Pb4ZnS2Se3 (R-3m)

This crystal was derived from Pb4SnS2Se3 (R-3m; itself made from Pb4SnSe5 by substitution) by replacing Sn by Mg, then replacing Mg by Zn.

How was it computed?
HSE06: hybrid DFT (our DFT code), gave the structure
r2SCAN: meta-GGA DFT (our DFT code), relaxed for itself
r2SCAN+SOC: meta-GGA DFT (our DFT code), relaxed for itself

Computing times, on virtual CPUs of a shared AMD EPYC server
Method | k-points | One run
HSE06 (our DFT code) | 4×4×4 | 74 s on 2 CPUs
r2SCAN (our DFT code) | 7×7×7 | 93 s on 1 CPU
MS-PBEl (VASP) | 7×7×7 | not given
r2SCAN+SOC (our DFT code) | 7×7×7 | 72 s on 4 CPUs
HSE12s+SOC (our DFT code) | 4×4×4 | 2.6 min on 12 CPUs
One run is the wall time to compute the 10-atom cell from scratch, at fixed geometry with those k-points, plus any analysis of its bands, orbitals and charges, which differs between methods. Semilocal runs correct the energies, forces and stresses of HSE06 (our DFT code) and HSE12s+SOC (our DFT code) for a coarse k-mesh, and a single run's time leaves them out.

A machine-learned potential finds that this structure, once disturbed, distorts and gains at least 24 meV per atom. The formation energy's elemental references include the S8 molecule. The HSE06 k-mesh is coarse, which can put its gap about 0.05 eV off.

Where are the atoms?
data_Pb4ZnS2Se3
_symmetry_space_group_name_H-M 'R-3m'
_symmetry_Int_Tables_number 166
_cell_length_a 4.178
_cell_length_b 4.178
_cell_length_c 51.562
_cell_angle_alpha 90
_cell_angle_beta 90
_cell_angle_gamma 120
loop_
_atom_site_label
_atom_site_fract_x
_atom_site_fract_y
_atom_site_fract_z
S1 0 0 0.0969
Se1 0 0 0.3068
Se2 0 0 0.5
Zn1 0 0 0
Pb1 0 0 0.3968
Pb2 0 0 0.2028

Zn has 6 Se at 2.77 Å; Pb has 3 S at 2.97 and 3 Se at 3.05 to 3.07 Å.

What is known of its stability?
At 0 K, HSE06 finds it unstable against strain, though PBEsol in our DFT code finds no imaginary vibration at the zone centre.

What does the calculation predict?
Property | HSE06 | r2SCAN | r2SCAN+SOC
Band gap (eV) | 0.64 | 0.48 | 0.08
Formation energy (eV/atom) | −0.553 | −0.625 | −0.532
Volume per atom (Å³) | 25.98 | 26.01 | 25.90
Harmonic-mean electron mass (m_e) | 0.228 | 0.232 | n/a
Harmonic-mean hole mass (m_e) | 0.15 | 0.16 | n/a

In HSE06 the gap is indirect.